Relaxed structures: ZrCuSiP

Films of ZrCuSiP with (100) faces were cut to different thicknesses. Each has the bulk's composition, and bare surfaces. Indices refer to the conventional cell of the ordered crystal (P4/nmm). The in-plane lattice was held at the bulk's, and all atoms relaxed.

ZrCuSiP (P4/nmm), relaxed in PBEsol (VASP):
{"group": "P4/nmm", "origin": 2, "cell": {"a": 3.562, "c": 9.354}, "sites": [["Cu", "2b", 0.25, 0.75, 0.5], ["P", "2c", 0.25, 0.25, 0.3286], ["Si", "2a", 0.25, 0.75, 0], ["Zr", "2c", 0.25, 0.25, 0.7692]]}

The (100) surface of ZrCuSiP (P4/nmm), 3.6 Å film, relaxed in PBEsol (VASP):
8
Lattice="3.5618 0 0 0 9.3536 0 0 0 14.7808" pbc="T T F"
P 1.781 5.512 6.003
Cu 0 4.192 6.467
Si 0 0.464 6.758
Zr 0 7.073 6.956
Zr 1.781 2.28 7.825
Si 1.781 8.889 8.023
Cu 1.781 5.161 8.314
P 0 3.841 8.778

The (100) surface of ZrCuSiP (P4/nmm), 5.3 Å film, relaxed in PBEsol (VASP):
12
Lattice="3.5618 0 0 0 9.3536 0 0 0 16.5617" pbc="T T F"
Cu 0 4.706 6.516
P 1.781 6.118 6.473
Si 0 0.11 6.551
Zr 1.781 2.278 6.608
Si 1.781 0.03 8.281
P 0 2.91 8.281
Cu 1.781 4.65 8.281
Zr 0 7.16 8.281
Si 0 0.11 10.011
Zr 1.781 2.278 9.954
Cu 0 4.706 10.046
P 1.781 6.118 10.089

The (100) surface of ZrCuSiP (P4/nmm), 7.1 Å film, relaxed in PBEsol (VASP):
16
Lattice="3.5618 0 0 0 9.3536 0 0 0 18.3425" pbc="T T F"
P 1.781 5.961 6.365
Si 0 0.114 6.571
Cu 0 4.604 6.585
Zr 1.781 2.222 6.714
Zr 0 7.131 8.124
Si 1.781 0.011 8.229
Cu 1.781 4.667 8.329
P 0 2.998 8.385
Cu 0 4.686 10.013
P 1.781 6.355 9.957
Si 0 9.343 10.113
Zr 1.781 2.222 10.219
Zr 0 7.131 11.629
Cu 1.781 4.75 11.757
Si 1.781 9.24 11.772
P 0 3.392 11.977
